Tetragonal YHf2N3 from first principles

This crystal was built from YZr2N3 (I4/mmm) by replacing Zr by Hf.

VASP relaxed the cell in r2SCAN, with PBE PAW potentials (N, Y_sv, Hf_pv), a 520 eV cutoff, Gaussian smearing of 0.1 eV. A copy was also relaxed with the machine-learned potential PET-OMAD-S and LAK (VASP).

Computing times, on virtual CPUs of a shared AMD EPYC server
Method | k-points | One run
r2SCAN (VASP) | 11×11×11 | not given
r2SCAN (GPAW) | 11×11×11 | 19 min on 8 CPUs
LAK (VASP) | 11×11×11 | not given
OFR2 (VASP) | 11×11×11 | not given
PET-OMAD-S | n/a | under 1 s on 1 CPU
One run is the wall time to compute the 6-atom cell from scratch, at fixed geometry with those k-points, plus any analysis of its bands, orbitals and charges, which differs between methods.

The density of states is a broadened average over interpolated bands, and can be 20% or more from the value at the Fermi level itself.

Method | Formation energy (eV/atom) | Volume per atom (Å³) | Bulk modulus (GPa) | Density of states at E_F (states/eV per atom)
r2SCAN | −1.963 | 12.38 | n/a | 0.23
PET-OMAD-S | −1.907 | 12.17 | 229 | n/a
LAK | −1.796 | 12.68 | n/a | 0.23

It has no band gap in r2SCAN, and the states at the Fermi level are mainly Hf d.

At 0 K, PET-OMAD-S finds no imaginary vibration in a supercell of 24 atoms.

The crystal is tetragonal (I4/mmm). Its primitive cell in extended XYZ format, in Å:
6
Lattice="0 -3.2776 0 -3.2776 0 0 1.6388 -1.6388 -6.9121" pbc="T T T"
N -1.639 -1.639 0
N -1.639 -1.639 -4.511
N 0 -3.278 -2.401
Y 0 0 0
Hf -1.639 -1.639 -2.299
Hf 0 -3.278 -4.613